Relaxed structures: Cs2Ni3Se4

In Cs2Ni3Se4, a fraction x of the Ni atoms was replaced by Pd. Every composition used one cell of 9 atoms with 3 of these sites, and the atoms and the lattice relaxed.

Cs2Pd3Se4 (Fmmm), relaxed in PBE (VASP):
{"group": "Fmmm", "cell": {"a": 6.643, "b": 11.275, "c": 14.929}, "sites": [["Cs", "8i", 0, 0, 0.3482], ["Pd", "4a", 0, 0, 0], ["Pd", "8e", 0.25, 0.25, 0], ["Se", "16m", 0, 0.1678, 0.1079]]}
